Relaxed structures: PdNiGe

In PdNiGe, one Ge atom in 8 was replaced by Si, As or Sn. All runs used one cell of 24 atoms, in which the atoms and the lattice relaxed.

PdNiGe (P4/nmm), relaxed in vdW-DF3-opt1 (Quantum ESPRESSO):
{"group": "P4/nmm", "origin": 2, "cell": {"a": 3.581, "c": 6.195}, "sites": [["Ge", "2c", 0.25, 0.25, 0.7564], ["Ni", "2a", 0.25, 0.75, 0], ["Pd", "2c", 0.25, 0.25, 0.3607]]}

Si substituting for Ge in PdNiGe (P4/nmm), 1 in 8, relaxed in r2SCAN (our DFT code):
{"group": "I4mm", "cell": {"a": 7.199, "c": 12.393}, "sites": [["Ge", "2a", 0, 0, 0.8779], ["Ge", "4b", 0, 0.5, 0.3777], ["Ge", "8c", 0.2495, 0.2495, 0.6219], ["Ni", "8d", 0, 0.2469, 0.4978], ["Ni", "8d", 0, 0.2501, 0.0001], ["Pd", "2a", 0, 0, 0.1858], ["Pd", "2a", 0, 0, 0.681], ["Pd", "4b", 0, 0.5, 0.1794], ["Pd", "8c", 0.2444, 0.2444, 0.3206], ["Si", "2a", 0, 0, 0.3799]]}

Si substituting for Ge in PdNiGe (P4/nmm), 1 in 8, relaxed in PBEsol (our DFT code):
{"group": "I4mm", "cell": {"a": 7.148, "c": 12.379}, "sites": [["Ge", "2a", 0, 0, 0.877], ["Ge", "4b", 0, 0.5, 0.3769], ["Ge", "8c", 0.2495, 0.2495, 0.6227], ["Ni", "8d", 0, 0.2471, 0.4979], ["Ni", "8d", 0, 0.2501, 0.0001], ["Pd", "2a", 0, 0, 0.1855], ["Pd", "2a", 0, 0, 0.6808], ["Pd", "4b", 0, 0.5, 0.1794], ["Pd", "8c", 0.2448, 0.2448, 0.3206], ["Si", "2a", 0, 0, 0.3792]]}

Si substituting for Ge in PdNiGe (P4/nmm), 1 in 8, relaxed in vdW-DF3-opt1 (Quantum ESPRESSO):
{"group": "I4mm", "cell": {"a": 7.148, "c": 12.358}, "sites": [["Ge", "2a", 0, 0, 0.8781], ["Ge", "4b", 0, 0.5, 0.3779], ["Ge", "8c", 0.2495, 0.2495, 0.6217], ["Ni", "8d", 0, 0.2475, 0.4981], ["Ni", "8d", 0, 0.2501, 0.0002], ["Pd", "2a", 0, 0, 0.185], ["Pd", "2a", 0, 0, 0.681], ["Pd", "4b", 0, 0.5, 0.1798], ["Pd", "8c", 0.2458, 0.2458, 0.3202], ["Si", "2a", 0, 0, 0.3796]]}

Si substituting for Ge in PdNiGe (P4/nmm), 1 in 8, relaxed in HSE06 (our DFT code):
{"group": "I4mm", "cell": {"a": 7.165, "c": 12.408}, "sites": [["Ge", "2a", 0, 0, 0.8785], ["Ge", "4b", 0, 0.5, 0.3781], ["Ge", "8c", 0.2494, 0.2494, 0.6215], ["Ni", "8d", 0, 0.2468, 0.4976], ["Ni", "8d", 0, 0.2503, 0.0002], ["Pd", "2a", 0, 0, 0.1864], ["Pd", "2a", 0, 0, 0.6818], ["Pd", "4b", 0, 0.5, 0.1804], ["Pd", "8c", 0.2453, 0.2453, 0.3197], ["Si", "2a", 0, 0, 0.3803]]}

As substituting for Ge in PdNiGe (P4/nmm), 1 in 8, relaxed in r2SCAN (our DFT code):
{"group": "I4mm", "cell": {"a": 7.257, "c": 12.364}, "sites": [["As", "2a", 0, 0, 0.381], ["Ge", "2a", 0, 0, 0.8787], ["Ge", "4b", 0, 0.5, 0.3773], ["Ge", "8c", 0.2498, 0.2498, 0.1219], ["Ni", "8d", 0, 0.2495, 0.4994], ["Ni", "8d", 0, 0.2505, 0.0003], ["Pd", "2a", 0, 0, 0.1816], ["Pd", "2a", 0, 0, 0.6794], ["Pd", "4b", 0, 0.5, 0.1788], ["Pd", "8c", 0.2467, 0.2467, 0.82]]}

As substituting for Ge in PdNiGe (P4/nmm), 1 in 8, relaxed in PBEsol (our DFT code):
{"group": "I4mm", "cell": {"a": 7.199, "c": 12.353}, "sites": [["As", "2a", 0, 0, 0.3797], ["Ge", "2a", 0, 0, 0.8778], ["Ge", "4b", 0, 0.5, 0.3765], ["Ge", "8c", 0.2499, 0.2499, 0.1228], ["Ni", "8d", 0, 0.2494, 0.4993], ["Ni", "8d", 0, 0.2504, 0.0003], ["Pd", "2a", 0, 0, 0.1817], ["Pd", "2a", 0, 0, 0.6794], ["Pd", "4b", 0, 0.5, 0.1788], ["Pd", "8c", 0.2474, 0.2474, 0.8202]]}

As substituting for Ge in PdNiGe (P4/nmm), 1 in 8, relaxed in vdW-DF3-opt1 (Quantum ESPRESSO):
{"group": "I4mm", "cell": {"a": 7.197, "c": 12.33}, "sites": [["As", "2a", 0, 0, 0.3807], ["Ge", "2a", 0, 0, 0.8788], ["Ge", "4b", 0, 0.5, 0.3776], ["Ge", "8c", 0.2498, 0.2498, 0.1218], ["Ni", "8d", 0, 0.2496, 0.4996], ["Ni", "8d", 0, 0.2504, 0.0003], ["Pd", "2a", 0, 0, 0.1817], ["Pd", "2a", 0, 0, 0.6797], ["Pd", "4b", 0, 0.5, 0.1793], ["Pd", "8c", 0.2469, 0.2469, 0.8197]]}

As substituting for Ge in PdNiGe (P4/nmm), 1 in 8, relaxed in HSE06 (our DFT code):
{"group": "I4mm", "cell": {"a": 7.218, "c": 12.378}, "sites": [["As", "2a", 0, 0, 0.3815], ["Ge", "2a", 0, 0, 0.8791], ["Ge", "4b", 0, 0.5, 0.3777], ["Ge", "8c", 0.2498, 0.2498, 0.1215], ["Ni", "8d", 0, 0.2491, 0.4993], ["Ni", "8d", 0, 0.2505, 0.0002], ["Pd", "2a", 0, 0, 0.1835], ["Pd", "2a", 0, 0, 0.6809], ["Pd", "4b", 0, 0.5, 0.1797], ["Pd", "8c", 0.248, 0.248, 0.819]]}

Sn substituting for Ge in PdNiGe (P4/nmm), 1 in 8, relaxed in r2SCAN (our DFT code):
{"group": "I4mm", "cell": {"a": 7.266, "c": 12.547}, "sites": [["Ge", "2a", 0, 0, 0.879], ["Ge", "4b", 0, 0.5, 0.3792], ["Ge", "8c", 0.2491, 0.2491, 0.1221], ["Ni", "8d", 0, 0.2502, 0.9996], ["Ni", "8d", 0, 0.2564, 0.5051], ["Pd", "2a", 0, 0, 0.1672], ["Pd", "2a", 0, 0, 0.6787], ["Pd", "4b", 0, 0.5, 0.182], ["Pd", "8c", 0.2419, 0.2419, 0.8185], ["Sn", "2a", 0, 0, 0.3717]]}

Sn substituting for Ge in PdNiGe (P4/nmm), 1 in 8, relaxed in PBEsol (our DFT code):
{"group": "I4mm", "cell": {"a": 7.211, "c": 12.53}, "sites": [["Ge", "2a", 0, 0, 0.8784], ["Ge", "4b", 0, 0.5, 0.3782], ["Ge", "8c", 0.2492, 0.2492, 0.1231], ["Ni", "8d", 0, 0.2503, 0.9996], ["Ni", "8d", 0, 0.256, 0.5049], ["Pd", "2a", 0, 0, 0.1672], ["Pd", "2a", 0, 0, 0.6787], ["Pd", "4b", 0, 0.5, 0.1817], ["Pd", "8c", 0.2414, 0.2414, 0.8186], ["Sn", "2a", 0, 0, 0.3709]]}

Sn substituting for Ge in PdNiGe (P4/nmm), 1 in 8, relaxed in vdW-DF3-opt1 (Quantum ESPRESSO):
{"group": "I4mm", "cell": {"a": 7.209, "c": 12.508}, "sites": [["Ge", "2a", 0, 0, 0.8791], ["Ge", "4b", 0, 0.5, 0.3792], ["Ge", "8c", 0.249, 0.249, 0.122], ["Ni", "8d", 0, 0.2501, 0.9994], ["Ni", "8d", 0, 0.2566, 0.5053], ["Pd", "2a", 0, 0, 0.1676], ["Pd", "2a", 0, 0, 0.6788], ["Pd", "4b", 0, 0.5, 0.1822], ["Pd", "8c", 0.2416, 0.2416, 0.8181], ["Sn", "2a", 0, 0, 0.3721]]}

Sn substituting for Ge in PdNiGe (P4/nmm), 1 in 8, relaxed in HSE06 (our DFT code):
{"group": "I4mm", "cell": {"a": 7.229, "c": 12.57}, "sites": [["Ge", "2a", 0, 0, 0.8791], ["Ge", "4b", 0, 0.5, 0.3796], ["Ge", "8c", 0.249, 0.249, 0.1217], ["Ni", "8d", 0, 0.2498, 0.9993], ["Ni", "8d", 0, 0.2564, 0.5052], ["Pd", "2a", 0, 0, 0.1693], ["Pd", "2a", 0, 0, 0.6794], ["Pd", "4b", 0, 0.5, 0.1827], ["Pd", "8c", 0.2421, 0.2421, 0.8175], ["Sn", "2a", 0, 0, 0.3729]]}
